Relaxed structures: SrCaSSe

In SrCaSSe, every Ca atom was replaced by Mg or Ba. Each began in the structure of SrCaSSe, and the atoms and the lattice relaxed within its symmetry.

SrCaSSe (R3m), relaxed in r2SCAN (VASP):
{"group": "R3m", "cell": {"a": 4.236, "c": 20.791}, "sites": [["Ca", "3a", 0, 0, 0.5058], ["S", "3a", 0, 0, 0.249], ["Se", "3a", 0, 0, 0.7576], ["Sr", "3a", 0, 0, 0.0002]]}

SrCaSSe (R3m), relaxed in LC-ωPBE (VASP):
{"group": "R3m", "cell": {"a": 4.207, "c": 20.761}, "sites": [["Ca", "3a", 0, 0, 0.5057], ["S", "3a", 0, 0, 0.2492], ["Se", "3a", 0, 0, 0.7574], ["Sr", "3a", 0, 0, 0.0002]]}

SrCaSSe (R3m), relaxed in AM05 (SIESTA):
{"group": "R3m", "cell": {"a": 4.206, "c": 20.642}, "sites": [["Ca", "3a", 0, 0, 0.4942], ["S", "3a", 0, 0, 0.7512], ["Se", "3a", 0, 0, 0.2422], ["Sr", "3a", 0, 0, 0.9999]]}

SrMgSSe (R3m), relaxed in r2SCAN (VASP):
{"group": "R3m", "cell": {"a": 4.065, "c": 19.958}, "sites": [["Mg", "3a", 0, 0, 0.5052], ["S", "3a", 0, 0, 0.2426], ["Se", "3a", 0, 0, 0.765], ["Sr", "3a", 0, 0, 0.9997]]}

SrMgSSe (R3m), relaxed in LC-ωPBE (VASP):
{"group": "R3m", "cell": {"a": 4.023, "c": 19.912}, "sites": [["Mg", "3a", 0, 0, 0.5052], ["S", "3a", 0, 0, 0.2425], ["Se", "3a", 0, 0, 0.7651], ["Sr", "3a", 0, 0, 0.9997]]}

SrBaSSe (R3m), relaxed in r2SCAN (VASP):
{"group": "R3m", "cell": {"a": 4.484, "c": 22.041}, "sites": [["Ba", "3a", 0, 0, 0.4941], ["S", "3a", 0, 0, 0.7425], ["Se", "3a", 0, 0, 0.2515], ["Sr", "3a", 0, 0, 0.9994]]}

SrBaSSe (R3m), relaxed in PBEsol (VASP):
{"group": "R3m", "cell": {"a": 4.426, "c": 21.749}, "sites": [["Ba", "3a", 0, 0, 0.5061], ["S", "3a", 0, 0, 0.2573], ["Se", "3a", 0, 0, 0.7487], ["Sr", "3a", 0, 0, 0.0005]]}

SrBaSSe (R3m), relaxed in HSE06 (VASP):
{"group": "R3m", "cell": {"a": 4.477, "c": 21.994}, "sites": [["Ba", "3a", 0, 0, 0.506], ["S", "3a", 0, 0, 0.2572], ["Se", "3a", 0, 0, 0.7487], ["Sr", "3a", 0, 0, 0.0006]]}

SrBaSSe (R3m), relaxed in LC-ωPBE (VASP):
{"group": "R3m", "cell": {"a": 4.45, "c": 21.974}, "sites": [["Ba", "3a", 0, 0, 0.5059], ["S", "3a", 0, 0, 0.2572], ["Se", "3a", 0, 0, 0.7488], ["Sr", "3a", 0, 0, 0.0006]]}

SrBaSSe (R3m), relaxed in AM05 (SIESTA):
{"group": "R3m", "cell": {"a": 4.456, "c": 21.884}, "sites": [["Ba", "3a", 0, 0, 0.506], ["S", "3a", 0, 0, 0.2574], ["Se", "3a", 0, 0, 0.7485], ["Sr", "3a", 0, 0, 0.0006]]}
